Relaxed structures: CdNiF4

Films of CdNiF4 were cut with (010) or (100) faces. Each has the bulk's composition, and bare surfaces. Indices refer to the conventional cell of the ordered crystal (Cmmm). On the tetragonal axes of the simpler crystal in which Ni and Cd aren't told apart, (010) is of the type {110} and (100) is of the type {110}. The in-plane lattice was held at the bulk's, and all atoms relaxed.

CdNiF4 (Cmmm), spin-polarized, relaxed in PBEsol (our DFT code):
{"group": "Cmmm", "cell": {"a": 6.932, "b": 6.957, "c": 3.238}, "sites": [["Cd", "2a", 0, 0, 0], ["F", "4h", 0.2159, 0, 0.5], ["F", "4i", 0, 0.3213, 0], ["Ni", "2c", 0, 0.5, 0.5]]}

CdNiF4 (Cmmm), spin-polarized, relaxed in r2SCAN (our DFT code):
{"group": "Cmmm", "cell": {"a": 6.941, "b": 6.967, "c": 3.248}, "sites": [["Cd", "2a", 0, 0, 0], ["F", "4h", 0.2158, 0, 0.5], ["F", "4i", 0, 0.3201, 0], ["Ni", "2c", 0, 0.5, 0.5]]}

CdNiF4 (Cmmm), spin-polarized, relaxed in LDA+U (SIESTA):
{"group": "Cmmm", "cell": {"a": 6.831, "b": 6.843, "c": 3.227}, "sites": [["Cd", "2a", 0, 0, 0], ["F", "4h", 0.2155, 0, 0.5], ["F", "4i", 0, 0.3214, 0], ["Ni", "2c", 0, 0.5, 0.5]]}

The (010) surface of CdNiF4 (Cmmm), 10.4 Å film, spin-polarized, relaxed in HSE06 (our DFT code):
18
Lattice="3.2695 0 0 0 6.9638 0 0 0 22.4442" pbc="T T F"
F 0 0 6.485
Ni 1.635 0 7.593
F 1.635 2.064 7.566
F 1.635 4.9 7.566
Cd 0 3.482 7.772
F 0 0 8.977
F 0 3.482 9.97
Cd 0 0 11.222
F 1.635 1.511 11.222
Ni 1.635 3.482 11.222
F 1.635 5.453 11.222
F 0 3.482 12.474
F 0 0 13.467
Cd 0 3.482 14.672
Ni 1.635 0 14.852
F 1.635 2.064 14.878
F 1.635 4.9 14.878
F 0 0 15.96

The (010) surface of CdNiF4 (Cmmm), 10.4 Å film, spin-polarized, relaxed in PBEsol (our DFT code):
18
Lattice="3.2377 0 0 0 6.9323 0 0 0 22.4442" pbc="T T F"
F 0 0 6.524
Ni 1.619 0 7.642
F 1.619 2.038 7.584
F 1.619 4.894 7.584
Cd 0 3.466 7.8
F 0 0 8.987
F 0 3.466 9.99
Cd 0 0 11.222
F 1.619 1.511 11.222
Ni 1.619 3.466 11.222
F 1.619 5.421 11.222
F 0 3.466 12.454
F 0 0 13.458
Cd 0 3.466 14.644
Ni 1.619 0 14.802
F 1.619 2.038 14.861
F 1.619 4.894 14.861
F 0 0 15.921

The (010) surface of CdNiF4 (Cmmm), 10.4 Å film, spin-polarized, relaxed in r2SCAN (our DFT code):
18
Lattice="3.2483 0 0 0 6.9407 0 0 0 22.4442" pbc="T T F"
F 0 0 6.509
Ni 1.624 0 7.631
F 1.624 2.042 7.6
F 1.624 4.899 7.6
Cd 0 3.47 7.79
F 0 0 8.991
F 0 3.47 9.979
Cd 0 0 11.222
F 1.624 1.512 11.222
Ni 1.624 3.47 11.222
F 1.624 5.429 11.222
F 0 3.47 12.466
F 0 0 13.453
Cd 0 3.47 14.654
Ni 1.624 0 14.813
F 1.624 2.042 14.845
F 1.624 4.899 14.845
F 0 0 15.935

The (010) surface of CdNiF4 (Cmmm), 10.4 Å film, spin-polarized, relaxed in LDA+U (SIESTA):
18
Lattice="3.2269 0 0 0 6.8309 0 0 0 22.4442" pbc="T T F"
F 0 0 6.591
Ni 1.613 0 7.698
F 1.613 2.006 7.658
F 1.613 4.825 7.658
Cd 0 3.415 7.843
F 0 0 9.02
F 0 3.415 10.01
Cd 0 0 11.222
F 1.613 1.485 11.222
Ni 1.613 3.415 11.222
F 1.613 5.346 11.222
F 0 3.415 12.434
F 0 0 13.424
Cd 0 3.415 14.601
Ni 1.613 0 14.746
F 1.613 2.006 14.786
F 1.613 4.825 14.786
F 0 0 15.853

The (100) surface of CdNiF4 (Cmmm), 10.4 Å film, spin-polarized, relaxed in HSE06 (our DFT code):
18
Lattice="3.2695 0 0 0 7.0188 0 0 0 22.926" pbc="T T F"
F 1.635 3.509 6.567
F 0 1.192 7.881
Cd 0 3.509 7.904
F 0 5.827 7.881
Ni 1.635 0 8.019
F 1.635 3.509 9.483
F 1.635 0 9.963
Cd 0 0 11.463
F 0 2.226 11.463
Ni 1.635 3.509 11.463
F 0 4.793 11.463
F 1.635 0 12.963
F 1.635 3.509 13.443
Ni 1.635 0 14.907
F 0 1.192 15.045
Cd 0 3.509 15.022
F 0 5.827 15.045
F 1.635 3.509 16.359

The (100) surface of CdNiF4 (Cmmm), 10.4 Å film, spin-polarized, relaxed in PBEsol (our DFT code):
18
Lattice="3.2377 0 0 0 6.9573 0 0 0 22.926" pbc="T T F"
F 1.619 3.479 6.576
F 0 1.179 7.902
Cd 0 3.479 7.93
F 0 5.778 7.902
Ni 1.619 0 8.031
F 1.619 3.479 9.501
F 1.619 0 9.96
Cd 0 0 11.463
F 0 2.214 11.463
Ni 1.619 3.479 11.463
F 0 4.743 11.463
F 1.619 0 12.966
F 1.619 3.479 13.425
Ni 1.619 0 14.895
F 0 1.179 15.024
Cd 0 3.479 14.996
F 0 5.778 15.024
F 1.619 3.479 16.35

The (100) surface of CdNiF4 (Cmmm), 10.4 Å film, spin-polarized, relaxed in r2SCAN (our DFT code):
18
Lattice="3.2483 0 0 0 6.967 0 0 0 22.926" pbc="T T F"
F 1.624 3.483 6.569
F 0 1.19 7.905
Cd 0 3.483 7.925
F 0 5.777 7.905
Ni 1.624 0 8.026
F 1.624 3.483 9.497
F 1.624 0 9.959
Cd 0 0 11.463
F 0 2.211 11.463
Ni 1.624 3.483 11.463
F 0 4.756 11.463
F 1.624 0 12.967
F 1.624 3.483 13.429
Ni 1.624 0 14.9
F 0 1.19 15.021
Cd 0 3.483 15.001
F 0 5.777 15.021
F 1.624 3.483 16.357

The (100) surface of CdNiF4 (Cmmm), 10.4 Å film, spin-polarized, relaxed in LDA+U (SIESTA):
18
Lattice="3.2269 0 0 0 6.8428 0 0 0 22.926" pbc="T T F"
F 1.613 3.421 6.639
F 0 1.166 7.959
Cd 0 3.421 7.983
F 0 5.677 7.959
Ni 1.613 0 8.074
F 1.613 3.421 9.524
F 1.613 0 9.986
Cd 0 0 11.463
F 0 2.183 11.463
Ni 1.613 3.421 11.463
F 0 4.659 11.463
F 1.613 0 12.94
F 1.613 3.421 13.402
Ni 1.613 0 14.852
Cd 0 3.421 14.943
F 0 1.166 14.967
F 0 5.677 14.967
F 1.613 3.421 16.287
